Relaxed structures: MoSSe

The amount of N in strained MoSSe was varied, by putting it in place of one Se atom in cells of 24 and 12 atoms. In each cell the atoms and the lattice normal to the strained plane relaxed.

MoSSe (P-3m1), under -3% of biaxial strain in the (0001) plane (on the ordered crystal's own axes), relaxed in PBE+D3(BJ) (GPAW):
{"group": "P-3m1", "cell": {"a": 3.115, "c": 12.563}, "sites": [["Mo", "2d", "1/3", "2/3", 0.76], ["S", "2d", "1/3", "2/3", 0.1154], ["Se", "2d", "1/3", "2/3", 0.379]]}

N substituting for Se in MoSSe (P-3m1), under -3% of biaxial strain in the (0001) plane (on the ordered crystal's own axes), 12.5% N, relaxed in PBE+D3(BJ) (GPAW):
{"group": "P3m1", "cell": {"a": 6.231, "c": 12.454}, "sites": [["Mo", "1a", 0, 0, 0.2377], ["Mo", "1b", "1/3", "2/3", 0.7547], ["Mo", "3d", 0, 0.5, 0.2391], ["Mo", "3d", 0.3161, 0.158, 0.7559], ["N", "1a", 0, 0, 0.6749], ["S", "1a", 0, 0, 0.8932], ["S", "1b", "1/3", "2/3", 0.1133], ["S", "3d", 0.3347, 0.1674, 0.1133], ["S", "3d", 0.5007, 0.0014, 0.879], ["Se", "1b", "1/3", "2/3", 0.3791], ["Se", "3d", 0.3314, 0.1657, 0.379], ["Se", "3d", 0.501, 0.0019, 0.616]]}

N substituting for Se in MoSSe (P-3m1), under -3% of biaxial strain in the (0001) plane (on the ordered crystal's own axes), 25% N, relaxed in PBE+D3(BJ) (GPAW):
12
Lattice="-1.5577 2.6981 0 -1.5577 -2.6981 0 0 0 24.1576" pbc="T T T"
S -1.558 -0.899 1.59
Mo -1.558 0.899 3.148
Se -1.558 -0.899 4.897
N -1.558 0.899 7.747
Mo -1.558 -0.899 8.707
S -1.558 0.899 10.366
S -1.558 -0.899 13.251
Mo -1.558 0.899 14.817
Se -1.558 -0.899 16.563
Se -1.558 0.899 19.601
Mo -1.558 -0.899 21.348
S -1.558 0.899 22.911
